Crystal record: Ag5Au3 (Pmm2)

This crystal was derived from Ag5Cu3 (Pmm2) by replacing Cu by Au.

How was it computed?
VASP relaxed the cell in r2SCAN, with PBE PAW potentials (Ag, Au), a 500 eV cutoff, Gaussian smearing of 0.1 eV. A copy was also relaxed with PBEsol (VASP) and the machine-learned potential MACE-MPA-0.

Computing times, on virtual CPUs of a shared Intel Xeon server
Method | k-points | One run
r2SCAN (VASP) | 12×6×5 | not given
r2SCAN (GPAW) | 12×6×5 | 3.3 min on 8 CPUs
PBEsol (VASP) | 12×6×5 | not given
mBEEF (VASP) | 12×6×5 | not given
MACE-MPA-0 | n/a | under 1 s on 1 CPU
One run is the wall time to compute the 8-atom cell from scratch, at fixed geometry with those k-points, plus any analysis of its bands, orbitals and charges, which differs between methods.

The density of states is a broadened average over interpolated bands, and can be 20% or more from the value at the Fermi level itself.

Where are the atoms?
The crystal is orthorhombic (Pmm2). Its primitive cell in fractional coordinates:
a, b, c = 2.918, 5.835, 8.174 Å; α, β, γ = 90°, 90°, 90°
Au 0 0 0.9808
Au 0.5 0.2509 0.2346
Au 0.5 0.7491 0.2346
Ag 0 0 0.4839
Ag 0 0.5 0.9832
Ag 0 0.5 0.4847
Ag 0.5 0.2507 0.7331
Ag 0.5 0.7493 0.7331

What does the calculation predict?
Formation energy (eV/atom): r2SCAN gives −0.045, PBEsol gives −0.034, MACE-MPA-0 gives −0.034
Volume per atom (Å³): r2SCAN gives 17.40, PBEsol gives 16.73, MACE-MPA-0 gives 17.98
Bulk modulus (GPa): MACE-MPA-0 gives 97
Density of states within 0.4 eV of E_F (states/eV per atom): r2SCAN gives 0.27, PBEsol gives 0.29

It has no band gap in r2SCAN.

What is known of its stability?
At 0 K, MACE-MPA-0 finds no imaginary vibration in a supercell of 64 atoms.